Relaxed structures: ScBi3O6

One point defect at a time was put into ScBi3O6: O vacancy (site 1 of 3); Sc vacancy; Bi vacancy (6-fold site). The perfect cell has 40 atoms. Its lattice was held, and the atoms relaxed.

ScBi3O6 (P21/c), relaxed in r2SCAN:
{"group": "P2_1/c", "cell": {"a": 5.677, "b": 6.205, "c": 10.001, "beta": 123.83}, "sites": [["Bi", "2a", 0, 0, 0], ["Bi", "4e", 0.232, 0.0328, 0.7445], ["O", "4e", 0.1209, 0.1641, 0.4425], ["O", "4e", 0.2789, 0.6995, 0.4272], ["O", "4e", 0.4105, 0.0568, 0.2653], ["Sc", "2d", 0.5, 0, 0.5]]}

A neutral O vacancy (site 1 of 3) in ScBi3O6 (P21/c), 40-atom cell, relaxed in r2SCAN:
39
Lattice="5.6775 6.2051 0.002 -5.6775 6.2051 -0.002 -5.5706 0 8.3056" pbc="T T T"
Sc -2.828 9.243 0.039
Bi 0.011 0.087 0.079
O -0.971 8.556 0.275
O 3.098 5.031 0.386
O -0.977 2.18 0.465
O -1.876 5.026 0.54
O 1.976 8.78 1.745
O -3.664 8.921 1.977
Bi 0.008 9.438 2.039
Bi 2.837 6.349 2.11
Bi -0.06 3.257 2.211
O -4.848 5.895 2.197
O 0.897 5.602 2.328
Bi -2.724 6.514 2.355
O -0.719 7.852 3.3
O -1.778 11.359 3.648
O -6.437 8.044 3.688
O -1.707 5.142 3.804
Sc -5.619 6.179 4.128
Bi -2.825 3.045 4.24
Sc 0.113 6.179 4.206
Bi -2.737 9.437 4.261
O -3.688 7.082 4.403
O -3.744 0.983 4.622
O -4.793 4.302 4.682
O -4.515 10.522 4.871
Bi -2.79 6.036 6.142
O -0.729 6.539 6.118
O -6.335 6.541 6.169
O -2.396 3.296 6.339
O -7.531 3.694 6.319
Bi -8.506 6.025 6.264
Bi -5.454 3.148 6.454
Bi -5.472 9.019 6.522
O -3.628 7.865 7.17
O -4.449 10.491 7.816
O -9.438 7.4 7.858
Bi -5.548 5.839 8.224
Sc -8.37 3.187 8.272

A neutral O vacancy (site 1 of 3) in ScBi3O6 (P21/c), 40-atom cell, relaxed in PBEsol:
39
Lattice="5.6661 6.1638 0.0052 -5.6661 6.1638 -0.0052 -5.5548 0 8.2566" pbc="T T T"
Bi -0.044 0.154 0.05
Sc -2.758 9.214 0.084
O -0.928 8.478 0.305
O -0.971 2.217 0.399
O -1.956 5.109 0.409
O 3.188 5.065 0.362
O -3.62 2.683 1.851
O -3.532 8.931 2.029
Bi 0.019 9.482 2.105
O 0.844 5.669 2.241
O -4.86 5.804 2.17
Bi 2.869 6.352 2.188
Bi -2.734 6.433 2.259
Bi 0.018 3.365 2.383
O -0.808 7.851 3.349
O -0.832 1.766 3.637
O -1.653 5.001 3.587
O -1.716 11.184 3.559
Sc -5.605 6.125 4.117
Bi -2.841 2.989 4.218
Sc 0.078 6.163 4.171
Bi -2.713 9.231 4.221
O -3.694 6.996 4.4
O -3.734 0.871 4.52
O -4.737 10.276 4.519
O -4.809 4.224 4.602
O -0.742 6.433 6.068
O -6.334 6.515 6.124
Bi -2.821 5.927 6.212
O -2.209 3.341 6.343
O -7.527 3.673 6.326
Bi -8.458 5.911 6.343
Bi -5.536 8.948 6.439
Bi -5.45 3.128 6.507
O -3.619 7.706 7.279
O -4.415 10.448 7.668
O -9.382 7.431 7.817
Sc -8.358 3.134 8.241
Bi -5.508 5.909 8.22

A neutral O vacancy (site 1 of 3) in ScBi3O6 (P21/c), 40-atom cell, relaxed in r2SCAN+rVV10:
39
Lattice="5.6583 6.1848 0.0049 -5.6583 6.1848 -0.0049 -5.5475 0 8.2632" pbc="T T T"
Sc -2.82 9.212 0.037
Bi 0.003 0.073 0.078
O -0.972 8.503 0.275
O 3.102 5.024 0.377
O -0.977 2.184 0.453
O -1.879 5.02 0.537
O 1.968 8.768 1.759
O -3.652 8.907 1.968
Bi -0.003 9.431 2.035
Bi 2.842 6.347 2.109
Bi -0.066 3.266 2.199
O -4.8 5.843 2.189
O 0.893 5.605 2.308
Bi -2.701 6.492 2.315
O -0.714 7.85 3.312
O -1.763 11.323 3.628
O -6.407 8.011 3.653
O -1.698 5.132 3.772
Sc -5.588 6.156 4.108
Bi -2.823 3.042 4.203
Sc 0.116 6.163 4.191
Bi -2.731 9.383 4.229
O -3.676 7.075 4.395
O -3.722 0.98 4.588
O -4.773 4.273 4.652
O -4.517 10.485 4.828
Bi -2.783 6.006 6.125
O -6.306 6.52 6.134
O -0.716 6.509 6.108
Bi -8.47 5.993 6.228
O -2.356 3.286 6.303
O -7.508 3.673 6.29
Bi -5.436 3.118 6.432
Bi -5.474 8.976 6.466
O -3.62 7.816 7.165
O -9.402 7.375 7.815
O -4.444 10.456 7.765
Sc -8.348 3.174 8.23
Bi -5.512 5.836 8.194

A neutral Sc vacancy in ScBi3O6 (P21/c), 40-atom cell, spin-polarized, relaxed in r2SCAN:
{"group": "P-1", "cell": {"a": 8.411, "b": 8.411, "c": 10.001, "alpha": 112.07, "beta": 112.07, "gamma": 95.09}, "sites": [["Bi", "1a", 0, 0, 0], ["Bi", "1e", 0.5, 0.5, 0], ["Bi", "2i", 0.0747, 0.1444, 0.7096], ["Bi", "2i", 0.14, 0.6606, 0.7642], ["Bi", "2i", 0.2725, 0.7224, 0.4914], ["Bi", "2i", 0.3858, 0.3163, 0.2074], ["Bi", "2i", 0.391, 0.8637, 0.2482], ["O", "2i", 0.0021, 0.8552, 0.5323], ["O", "2i", 0.0021, 0.4426, 0.7757], ["O", "2i", 0.1069, 0.786, 0.0519], ["O", "2i", 0.1574, 0.2018, 0.2465], ["O", "2i", 0.2124, 0.0718, 0.9647], ["O", "2i", 0.2136, 0.5097, 0.5707], ["O", "2i", 0.262, 0.4661, 0.0612], ["O", "2i", 0.2968, 0.9897, 0.4297], ["O", "2i", 0.33, 0.2741, 0.7395], ["O", "2i", 0.4099, 0.7012, 0.9292], ["O", "2i", 0.4769, 0.9008, 0.737], ["O", "2i", 0.4794, 0.6384, 0.4331], ["Sc", "1c", 0, 0.5, 0], ["Sc", "2i", 0.2611, 0.2528, 0.5005]]}

A neutral Sc vacancy in ScBi3O6 (P21/c), 40-atom cell, spin-polarized, relaxed in PBEsol:
{"group": "P-1", "cell": {"a": 8.372, "b": 8.372, "c": 9.951, "alpha": 112.16, "beta": 112.16, "gamma": 94.82}, "sites": [["Bi", "1a", 0, 0, 0], ["Bi", "1e", 0.5, 0.5, 0], ["Bi", "2i", 0.0745, 0.1419, 0.7141], ["Bi", "2i", 0.1368, 0.6628, 0.7648], ["Bi", "2i", 0.268, 0.7245, 0.4897], ["Bi", "2i", 0.3912, 0.319, 0.2115], ["Bi", "2i", 0.3957, 0.8611, 0.2489], ["O", "2i", 0.0008, 0.5598, 0.2253], ["O", "2i", 0.0065, 0.8537, 0.5352], ["O", "2i", 0.1065, 0.7832, 0.0499], ["O", "2i", 0.1577, 0.2026, 0.2482], ["O", "2i", 0.2113, 0.0697, 0.9595], ["O", "2i", 0.2129, 0.5093, 0.5708], ["O", "2i", 0.2628, 0.4683, 0.0619], ["O", "2i", 0.2956, 0.9887, 0.4315], ["O", "2i", 0.3305, 0.2707, 0.7393], ["O", "2i", 0.4113, 0.7038, 0.9293], ["O", "2i", 0.4748, 0.9019, 0.7387], ["O", "2i", 0.48, 0.6378, 0.4298], ["Sc", "1c", 0, 0.5, 0], ["Sc", "2i", 0.2594, 0.2533, 0.5012]]}

A neutral Sc vacancy in ScBi3O6 (P21/c), 40-atom cell, spin-polarized, relaxed in r2SCAN+rVV10:
{"group": "P-1", "cell": {"a": 8.383, "b": 8.383, "c": 9.953, "alpha": 112.07, "beta": 112.07, "gamma": 95.09}, "sites": [["Bi", "1a", 0, 0, 0], ["Bi", "1e", 0.5, 0.5, 0], ["Bi", "2i", 0.0751, 0.1433, 0.7121], ["Bi", "2i", 0.1418, 0.6659, 0.7673], ["Bi", "2i", 0.2689, 0.7209, 0.4888], ["Bi", "2i", 0.3889, 0.3183, 0.2102], ["Bi", "2i", 0.3956, 0.8649, 0.2508], ["O", "2i", 0.004, 0.4451, 0.7767], ["O", "2i", 0.0044, 0.855, 0.5341], ["O", "2i", 0.1073, 0.7869, 0.0531], ["O", "2i", 0.1583, 0.2028, 0.2472], ["O", "2i", 0.2122, 0.0698, 0.9623], ["O", "2i", 0.2149, 0.5119, 0.5726], ["O", "2i", 0.2625, 0.4657, 0.062], ["O", "2i", 0.3005, 0.9933, 0.4334], ["O", "2i", 0.3294, 0.2737, 0.7398], ["O", "2i", 0.4118, 0.7048, 0.9329], ["O", "2i", 0.4722, 0.9007, 0.7369], ["O", "2i", 0.4795, 0.6359, 0.433], ["Sc", "1c", 0, 0.5, 0], ["Sc", "2i", 0.2602, 0.2537, 0.5004]]}

A neutral Bi vacancy (6-fold site) in ScBi3O6 (P21/c), 40-atom cell, relaxed in r2SCAN:
{"group": "P-1", "cell": {"a": 8.411, "b": 8.411, "c": 10.001, "alpha": 112.07, "beta": 112.07, "gamma": 95.09}, "sites": [["Bi", "1g", 0, 0.5, 0.5], ["Bi", "2i", 0.147, 0.6367, 0.2329], ["Bi", "2i", 0.1673, 0.1221, 0.2889], ["Bi", "2i", 0.2545, 0.2576, 0.0142], ["Bi", "2i", 0.3649, 0.3467, 0.7302], ["Bi", "2i", 0.3968, 0.9274, 0.7775], ["O", "2i", 0.0412, 0.7362, 0.4698], ["O", "2i", 0.0458, 0.2174, 0.0813], ["O", "2i", 0.1003, 0.0982, 0.7546], ["O", "2i", 0.1549, 0.506, 0.9875], ["O", "2i", 0.18, 0.6543, 0.7443], ["O", "2i", 0.2343, 0.4309, 0.4722], ["O", "2i", 0.2414, 0.8669, 0.2134], ["O", "2i", 0.2539, 0.0977, 0.5285], ["O", "2i", 0.3422, 0.9975, 0.0033], ["O", "2i", 0.4191, 0.5897, 0.3184], ["O", "2i", 0.4271, 0.2391, 0.3181], ["O", "2i", 0.4996, 0.7702, 0.1101], ["Sc", "1b", 0, 0, 0.5], ["Sc", "1h", 0.5, 0.5, 0.5], ["Sc", "2i", 0.218, 0.7477, 0.9783]]}

A neutral Bi vacancy (6-fold site) in ScBi3O6 (P21/c), 40-atom cell, relaxed in PBEsol:
{"group": "P-1", "cell": {"a": 8.372, "b": 8.372, "c": 9.951, "alpha": 112.16, "beta": 112.16, "gamma": 94.82}, "sites": [["Bi", "1g", 0, 0.5, 0.5], ["Bi", "2i", 0.1427, 0.6295, 0.2333], ["Bi", "2i", 0.1683, 0.1178, 0.2878], ["Bi", "2i", 0.2583, 0.2581, 0.02], ["Bi", "2i", 0.3583, 0.3522, 0.7315], ["Bi", "2i", 0.3877, 0.9293, 0.7755], ["O", "2i", 0.0399, 0.7315, 0.4579], ["O", "2i", 0.0436, 0.222, 0.0864], ["O", "2i", 0.1023, 0.0849, 0.7524], ["O", "2i", 0.1517, 0.4973, 0.9765], ["O", "2i", 0.1866, 0.661, 0.7437], ["O", "2i", 0.2322, 0.4276, 0.47], ["O", "2i", 0.2403, 0.8594, 0.2119], ["O", "2i", 0.2537, 0.0976, 0.5297], ["O", "2i", 0.3429, 0.9951, 0.0055], ["O", "2i", 0.4193, 0.5756, 0.3089], ["O", "2i", 0.4331, 0.2383, 0.3218], ["O", "2i", 0.4984, 0.2409, 0.8986], ["Sc", "1b", 0, 0, 0.5], ["Sc", "1h", 0.5, 0.5, 0.5], ["Sc", "2i", 0.2215, 0.7458, 0.9797]]}

A neutral Bi vacancy (6-fold site) in ScBi3O6 (P21/c), 40-atom cell, relaxed in r2SCAN+rVV10:
{"group": "P-1", "cell": {"a": 8.383, "b": 8.383, "c": 9.953, "alpha": 112.07, "beta": 112.07, "gamma": 95.09}, "sites": [["Bi", "1g", 0, 0.5, 0.5], ["Bi", "2i", 0.1459, 0.637, 0.234], ["Bi", "2i", 0.1656, 0.1202, 0.2874], ["Bi", "2i", 0.2577, 0.2595, 0.0173], ["Bi", "2i", 0.3633, 0.3481, 0.7308], ["Bi", "2i", 0.3954, 0.9274, 0.7761], ["O", "2i", 0.0406, 0.7364, 0.4689], ["O", "2i", 0.0448, 0.2172, 0.0808], ["O", "2i", 0.1003, 0.0988, 0.7554], ["O", "2i", 0.1543, 0.5046, 0.9857], ["O", "2i", 0.1822, 0.6556, 0.744], ["O", "2i", 0.2333, 0.4312, 0.4708], ["O", "2i", 0.2443, 0.8673, 0.215], ["O", "2i", 0.2548, 0.0974, 0.529], ["O", "2i", 0.3422, 0.9973, 0.0031], ["O", "2i", 0.4192, 0.5891, 0.3174], ["O", "2i", 0.4265, 0.2392, 0.3165], ["O", "2i", 0.4999, 0.767, 0.1074], ["Sc", "1b", 0, 0, 0.5], ["Sc", "1h", 0.5, 0.5, 0.5], ["Sc", "2i", 0.219, 0.7473, 0.9786]]}
